Crystal record: Cd2As3P (C2)

Cd2As3P was built from CdAs2 (I4122) by replacing 25% of the As by P in an ordered pattern.

How was it computed?
Structure relaxed by PBEsol in our DFT code. Also run on that structure: the hybrid HSE06@PBE (GPAW). Relaxed separately: the machine-learned potential PET-OMat-S+D3(BJ).

Computing times, on virtual CPUs of a shared Intel Xeon (Granite Rapids) server
Method | k-points | One run
PBEsol (our DFT code) | 7×7×7 | 4.9 min on 1 CPU
HSE06@PBE (GPAW) | 4×4×4 | not given
PET-OMat-S+D3(BJ) | n/a | under 1 s on 1 CPU
One run is the wall time to compute the 6-atom cell from scratch, at fixed geometry with those k-points, plus any analysis of its bands, orbitals and charges, which differs between methods.

The formation energy's elemental references include orthorhombic P.

What does the calculation predict?
Band gap (eV): PBEsol gives 0.41, HSE06@PBE gives 1.04
Formation energy (eV/atom): PBEsol gives −0.051, PET-OMat-S+D3(BJ) gives −0.001
Volume per atom (Å³): PBEsol gives 23.79, PET-OMat-S+D3(BJ) gives 24.08
Bulk modulus (GPa): PBEsol gives 46, PET-OMat-S+D3(BJ) gives 41
Harmonic-mean electron mass (m_e): PBEsol gives 0.229
Shear modulus (GPa): PBEsol gives 22, PET-OMat-S+D3(BJ) gives 19

In PBEsol the gap is indirect; the valence edge is mainly As p.

What is known of its stability?
At 0 K, PBEsol finds no imaginary vibration at the zone centre. Its PBEsol energy of mixing from CdAs2 and CdP2 in the I4122 structure is +10 meV/atom.

Where are the atoms?
The crystal is monoclinic (C2). Its primitive cell in extended XYZ format, in Å:
6
Lattice="-4.0044 3.8587 2.2834 4.0044 -3.8811 2.3218 4.0044 3.8811 -2.3218" pbc="T T T"
P 3.392 1.932 0.566
As 2.022 3.436 -0.571
As 0.467 1.921 2.869
As 2.022 0.429 1.703
Cd 0.053 3.965 1.157
Cd 0.053 7.64 -0.063

Cd has 3 As at 2.67 to 2.72 and 1 P at 2.58 Å.